Relaxed structures: K3ZrNb2O9

One point defect at a time was put into K3ZrNb2O9: K vacancy (site 1 of 2); Zr interstitial; N interstitial. The perfect cell has 30 atoms. Its lattice was held, and the atoms relaxed.

K3ZrNb2O9 (P-3m1), relaxed in r2SCAN:
{"group": "P-3m1", "cell": {"a": 5.74, "c": 7.034}, "sites": [["K", "1a", 0, 0, 0], ["K", "2d", "1/3", "2/3", 0.3313], ["Nb", "2d", "1/3", "2/3", 0.832], ["O", "3e", 0, 0.5, 0], ["O", "6i", 0.1713, 0.3426, 0.674], ["Zr", "1b", 0, 0, 0.5]]}

K3ZrNb2O9 (P-3m1), relaxed in PBEsol:
{"group": "P-3m1", "cell": {"a": 5.723, "c": 7.013}, "sites": [["K", "1a", 0, 0, 0], ["K", "2d", "1/3", "2/3", 0.6685], ["Nb", "2d", "1/3", "2/3", 0.1675], ["O", "3e", 0, 0.5, 0], ["O", "6i", 0.1711, 0.3422, 0.3261], ["Zr", "1b", 0, 0, 0.5]]}

K3ZrNb2O9 (P-3m1), relaxed in r2SCAN+D3(BJ)+SOC:
{"group": "P-3m1", "cell": {"a": 5.725, "c": 7.015}, "sites": [["K", "1a", 0, 0, 0], ["K", "2d", "1/3", "2/3", 0.6684], ["Nb", "2d", "1/3", "2/3", 0.1678], ["O", "3e", 0, 0.5, 0], ["O", "6i", 0.1712, 0.3424, 0.3261], ["Zr", "1b", 0, 0, 0.5]]}

A neutral K vacancy (site 1 of 2) in K3ZrNb2O9 (P-3m1), 30-atom cell, relaxed in r2SCAN:
{"group": "P-3m1", "cell": {"a": 5.74, "c": 14.068}, "sites": [["K", "1b", 0, 0, 0.5], ["K", "2d", "1/3", "2/3", 0.1633], ["K", "2d", "1/3", "2/3", 0.6661], ["Nb", "2d", "1/3", "2/3", 0.4142], ["Nb", "2d", "1/3", "2/3", 0.9196], ["O", "3e", 0, 0.5, 0], ["O", "3f", 0, 0.5, 0.5], ["O", "6i", 0.171, 0.342, 0.3365], ["O", "6i", 0.1741, 0.3481, 0.8357], ["Zr", "2c", 0, 0, 0.2442]]}

A neutral K vacancy (site 1 of 2) in K3ZrNb2O9 (P-3m1), 30-atom cell, relaxed in PBEsol:
{"group": "P-3m1", "cell": {"a": 5.723, "c": 14.027}, "sites": [["K", "1b", 0, 0, 0.5], ["K", "2d", "1/3", "2/3", 0.1634], ["K", "2d", "1/3", "2/3", 0.6662], ["Nb", "2d", "1/3", "2/3", 0.4147], ["Nb", "2d", "1/3", "2/3", 0.9195], ["O", "3e", 0, 0.5, 0], ["O", "3f", 0, 0.5, 0.5], ["O", "6i", 0.1707, 0.3415, 0.3365], ["O", "6i", 0.1739, 0.3477, 0.8356], ["Zr", "2c", 0, 0, 0.2446]]}

A neutral K vacancy (site 1 of 2) in K3ZrNb2O9 (P-3m1), 30-atom cell, relaxed in r2SCAN+D3(BJ)+SOC:
{"group": "P-3m1", "cell": {"a": 5.725, "c": 14.03}, "sites": [["K", "1b", 0, 0, 0.5], ["K", "2d", "1/3", "2/3", 0.1636], ["K", "2d", "1/3", "2/3", 0.6661], ["Nb", "2d", "1/3", "2/3", 0.4145], ["Nb", "2d", "1/3", "2/3", 0.9197], ["O", "3e", 0, 0.5, 0], ["O", "3f", 0, 0.5, 0.5], ["O", "6i", 0.1708, 0.3417, 0.3365], ["O", "6i", 0.174, 0.348, 0.8356], ["Zr", "2c", 0, 0, 0.2444]]}

A neutral Zr interstitial in K3ZrNb2O9 (P-3m1), 30-atom cell, relaxed in r2SCAN:
{"group": "P-1", "cell": {"a": 5.74, "b": 5.74, "c": 14.068, "alpha": 90.0, "beta": 90.0, "gamma": 120.0}, "sites": [["K", "2i", 0.065, 0.028, 0.7659], ["K", "2i", 0.1363, 0.5648, 0.3937], ["K", "2i", 0.3491, 0.6779, 0.9253], ["Nb", "2i", 0.3044, 0.652, 0.1534], ["Nb", "2i", 0.4203, 0.7007, 0.6971], ["O", "2i", 0.0455, 0.0563, 0.4101], ["O", "2i", 0.0927, 0.5387, 0.7594], ["O", "2i", 0.1229, 0.7774, 0.075], ["O", "2i", 0.1712, 0.3117, 0.0941], ["O", "2i", 0.3543, 0.4987, 0.5664], ["O", "2i", 0.3653, 0.1814, 0.9156], ["O", "2i", 0.4068, 0.9837, 0.233], ["O", "2i", 0.4261, 0.5068, 0.2643], ["O", "2i", 0.4615, 0.9596, 0.5884], ["Zr", "1a", 0, 0, 0], ["Zr", "2i", 0.3139, 0.1559, 0.512]]}

A neutral Zr interstitial in K3ZrNb2O9 (P-3m1), 30-atom cell, relaxed in PBEsol:
{"group": "P-1", "cell": {"a": 5.723, "b": 5.723, "c": 14.027, "alpha": 90.0, "beta": 90.0, "gamma": 120.0}, "sites": [["K", "2i", 0.0649, 0.0365, 0.7337], ["K", "2i", 0.1364, 0.5731, 0.1063], ["K", "2i", 0.3492, 0.6711, 0.5745], ["Nb", "2i", 0.3039, 0.6521, 0.3463], ["Nb", "2i", 0.4196, 0.7202, 0.8034], ["O", "2i", 0.0439, 0.9879, 0.0902], ["O", "2i", 0.0909, 0.5536, 0.7409], ["O", "2i", 0.1213, 0.3459, 0.4251], ["O", "2i", 0.1726, 0.8615, 0.4054], ["O", "2i", 0.3518, 0.8524, 0.9347], ["O", "2i", 0.3649, 0.184, 0.5843], ["O", "2i", 0.408, 0.4208, 0.2679], ["O", "2i", 0.4274, 0.9183, 0.2348], ["O", "2i", 0.4642, 0.5028, 0.9113], ["Zr", "1b", 0, 0, 0.5], ["Zr", "2i", 0.3138, 0.1584, 0.9885]]}

A neutral Zr interstitial in K3ZrNb2O9 (P-3m1), 30-atom cell, relaxed in r2SCAN+D3(BJ)+SOC:
{"group": "P-1", "cell": {"a": 5.725, "b": 5.725, "c": 14.03, "alpha": 90.0, "beta": 90.0, "gamma": 120.0}, "sites": [["K", "2i", 0.0676, 0.0387, 0.7344], ["K", "2i", 0.1342, 0.57, 0.1058], ["K", "2i", 0.3502, 0.6712, 0.5748], ["Nb", "2i", 0.3026, 0.6516, 0.3463], ["Nb", "2i", 0.4218, 0.7213, 0.8031], ["O", "2i", 0.0461, 0.9897, 0.0902], ["O", "2i", 0.0929, 0.5546, 0.7405], ["O", "2i", 0.1208, 0.3468, 0.4258], ["O", "2i", 0.1725, 0.8632, 0.4046], ["O", "2i", 0.3513, 0.8521, 0.9345], ["O", "2i", 0.3658, 0.184, 0.5844], ["O", "2i", 0.4047, 0.4196, 0.2677], ["O", "2i", 0.4271, 0.9162, 0.2342], ["O", "2i", 0.4629, 0.5017, 0.9111], ["Zr", "1b", 0, 0, 0.5], ["Zr", "2i", 0.3141, 0.158, 0.9878]]}

A neutral N interstitial in K3ZrNb2O9 (P-3m1), 30-atom cell, relaxed in r2SCAN:
{"group": "C2", "cell": {"a": 9.942, "b": 5.74, "c": 14.068, "beta": 90.0}, "sites": [["K", "4c", 0.0008, 0.0034, 0.2541], ["K", "4c", 0.1679, 0.5049, 0.4184], ["K", "4c", 0.1939, 0.5044, 0.8996], ["N", "2a", 0, 0.4095, 0], ["Nb", "4c", 0.1613, 0.509, 0.6601], ["Nb", "4c", 0.1762, 0.5099, 0.1788], ["O", "4c", 0.0036, 0.494, 0.751], ["O", "4c", 0.0593, 0.2715, 0.0665], ["O", "4c", 0.0844, 0.2636, 0.5846], ["O", "4c", 0.0857, 0.7521, 0.5886], ["O", "4c", 0.091, 0.7577, 0.1015], ["O", "4c", 0.1724, 0.9982, 0.4138], ["O", "4c", 0.1785, 0.9749, 0.9149], ["O", "4c", 0.2383, 0.2358, 0.2485], ["O", "4c", 0.245, 0.2307, 0.7446], ["Zr", "2a", 0, 0.9282, 0], ["Zr", "2b", 0, 0.0114, 0.5]]}

A neutral N interstitial in K3ZrNb2O9 (P-3m1), 30-atom cell, relaxed in PBEsol:
{"group": "C2", "cell": {"a": 9.912, "b": 5.723, "c": 14.027, "beta": 90.0}, "sites": [["K", "4c", 0.0009, 0.9957, 0.2454], ["K", "4c", 0.1679, 0.4943, 0.0814], ["K", "4c", 0.1937, 0.4944, 0.6009], ["N", "2b", 0, 0.5853, 0.5], ["Nb", "4c", 0.1615, 0.4904, 0.8396], ["Nb", "4c", 0.1761, 0.489, 0.3212], ["O", "4c", 0.0029, 0.5054, 0.7487], ["O", "4c", 0.0594, 0.7237, 0.4339], ["O", "4c", 0.0839, 0.7355, 0.9154], ["O", "4c", 0.0854, 0.2461, 0.9111], ["O", "4c", 0.0919, 0.2392, 0.3981], ["O", "4c", 0.1725, 0.0014, 0.0861], ["O", "4c", 0.1778, 0.0243, 0.585], ["O", "4c", 0.2382, 0.7645, 0.2517], ["O", "4c", 0.2439, 0.7683, 0.7558], ["Zr", "2a", 0, 0.9881, 0], ["Zr", "2b", 0, 0.0702, 0.5]]}

A neutral N interstitial in K3ZrNb2O9 (P-3m1), 30-atom cell, relaxed in r2SCAN+D3(BJ)+SOC:
{"group": "C2", "cell": {"a": 9.915, "b": 5.725, "c": 14.03, "beta": 90.0}, "sites": [["K", "4c", 0.0005, 0.9956, 0.2459], ["K", "4c", 0.1678, 0.4944, 0.0815], ["K", "4c", 0.1941, 0.4943, 0.6003], ["N", "2b", 0, 0.5872, 0.5], ["Nb", "4c", 0.1615, 0.4903, 0.8397], ["Nb", "4c", 0.1759, 0.489, 0.3213], ["O", "4c", 0.0037, 0.5053, 0.7487], ["O", "4c", 0.0593, 0.7256, 0.4334], ["O", "4c", 0.0843, 0.7352, 0.9154], ["O", "4c", 0.0857, 0.2464, 0.9112], ["O", "4c", 0.0908, 0.2397, 0.3981], ["O", "4c", 0.1722, 0.0009, 0.0862], ["O", "4c", 0.1786, 0.023, 0.5846], ["O", "4c", 0.2381, 0.7635, 0.2517], ["O", "4c", 0.2449, 0.7682, 0.7556], ["Zr", "2a", 0, 0.9881, 0], ["Zr", "2b", 0, 0.0697, 0.5]]}
